Relaxed structures: KBaSb

In KBaSb, every Sb atom was replaced by As or Bi. Each began in the structure of KBaSb, and the atoms and the lattice relaxed within its symmetry.

KBaSb (F-43m), relaxed in WC (GPAW):
{"group": "F-43m", "cell": {"a": 8.141}, "sites": [["Ba", "4b", 0, 0, 0.5], ["K", "4a", 0, 0, 0], ["Sb", "4c", 0.25, 0.25, 0.25]]}

KBaSb (F-43m), relaxed in r2SCAN-L (VASP):
{"group": "F-43m", "cell": {"a": 8.203}, "sites": [["Ba", "4b", 0, 0, 0.5], ["K", "4a", 0, 0, 0], ["Sb", "4c", 0.25, 0.25, 0.25]]}

KBaAs (F-43m), relaxed in WC (GPAW):
{"group": "F-43m", "cell": {"a": 7.727}, "sites": [["As", "4c", 0.25, 0.25, 0.25], ["Ba", "4b", 0, 0, 0.5], ["K", "4a", 0, 0, 0]]}

KBaAs (F-43m), relaxed in r2SCAN-L (VASP):
{"group": "F-43m", "cell": {"a": 7.777}, "sites": [["As", "4c", 0.25, 0.25, 0.25], ["Ba", "4b", 0, 0, 0.5], ["K", "4a", 0, 0, 0]]}

KBaBi (F-43m), relaxed in r2SCAN (VASP):
{"group": "F-43m", "cell": {"a": 8.366}, "sites": [["Ba", "4b", 0, 0, 0.5], ["Bi", "4c", 0.25, 0.25, 0.25], ["K", "4a", 0, 0, 0]]}

KBaBi (F-43m), relaxed in WC (GPAW):
{"group": "F-43m", "cell": {"a": 8.279}, "sites": [["Ba", "4b", 0, 0, 0.5], ["Bi", "4c", 0.25, 0.25, 0.25], ["K", "4a", 0, 0, 0]]}

KBaBi (F-43m), relaxed in r2SCAN-L (VASP):
{"group": "F-43m", "cell": {"a": 8.341}, "sites": [["Ba", "4b", 0, 0, 0.5], ["Bi", "4c", 0.25, 0.25, 0.25], ["K", "4a", 0, 0, 0]]}

KBaBi (F-43m), held on the lattice of KBaSb, relaxed in r2SCAN (VASP):
{"group": "F-43m", "cell": {"a": 8.248}, "sites": [["Ba", "4b", 0, 0, 0.5], ["Bi", "4c", 0.25, 0.25, 0.25], ["K", "4a", 0, 0, 0]]}

KBaBi (F-43m), held on the lattice of KBaSb, relaxed in PBEsol (VASP):
{"group": "F-43m", "cell": {"a": 8.138}, "sites": [["Ba", "4b", 0, 0, 0.5], ["Bi", "4c", 0.25, 0.25, 0.25], ["K", "4a", 0, 0, 0]]}

KBaBi (F-43m), held on the lattice of KBaSb, relaxed in WC (GPAW):
{"group": "F-43m", "cell": {"a": 8.14}, "sites": [["Ba", "4b", 0, 0, 0.5], ["Bi", "4c", 0.25, 0.25, 0.25], ["K", "4a", 0, 0, 0]]}

KBaBi (F-43m), held on the lattice of KBaSb, relaxed in r2SCAN-L (VASP):
{"group": "F-43m", "cell": {"a": 8.203}, "sites": [["Ba", "4b", 0, 0, 0.5], ["Bi", "4c", 0.25, 0.25, 0.25], ["K", "4a", 0, 0, 0]]}
